PtInSn (F-43m)

PtInSn was modelled from PtInSn (Pmmn; itself made from PtIn2 by substitution) by rearranging the In and Sn atoms into a pattern of space group F-43m.

How was it computed?
PBEsol: plane-wave DFT (VASP), gave the structure
PET-MAD-S 1.6: machine-learned potential, relaxed for itself

Computing times, on virtual CPUs of a shared server
Method | k-points | One run
PBEsol (VASP) | 11×11×11 | 27 s on 1 CPU
r2SCAN (VASP) | 11×11×11 | 2.5 min on 1 CPU
PET-MAD-S 1.6 | n/a | under 1 s on 1 CPU
One run is the wall time to compute the 3-atom cell from scratch, at fixed geometry with those k-points, plus any analysis of its bands, orbitals and charges, which differs between methods.

The density of states is a broadened average over interpolated bands, and can be 20% or more from the value at the Fermi level itself. The Fermi velocity is from interpolated bands, which at times puts it 10 to 20% too low. The k-mesh alone can make changes of about 3% in the density of states, so its trend here is hardly resolved.

Where are the atoms?
The crystal is cubic (F-43m). Its primitive cell in extended XYZ format, in Å:
3
Lattice="3.2017 0 3.2017 3.2017 0 -3.2017 -3.2017 3.2017 0" pbc="T T T"
In 3.189 1.601 1.601
Sn 3.189 1.601 -1.601
Pt 1.588 0 0

What does the calculation predict?
Property | Method and value
Formation energy (eV/atom) | PBEsol gives −0.515, PET-MAD-S 1.6 gives −0.569
Volume per atom (Å³) | PBEsol gives 21.88, PET-MAD-S 1.6 gives 22.06
Bulk modulus (GPa) | PBEsol gives 107, PET-MAD-S 1.6 gives 85
Density of states at E_F (states/eV per atom) | PBEsol gives 0.31
Shear modulus (GPa) | PBEsol gives 33, PET-MAD-S 1.6 gives 29
Debye temperature from elasticity (K) | PBEsol gives 210, PET-MAD-S 1.6 gives 195
Highest phonon at Γ (cm⁻¹) | PBEsol gives 138, PET-MAD-S 1.6 gives 130
Mean Fermi velocity (10⁵ m/s) | PBEsol gives 10.5

It has no band gap in PBEsol.

What is known of its stability?
At 0 K, PBEsol finds no imaginary vibration at the zone centre.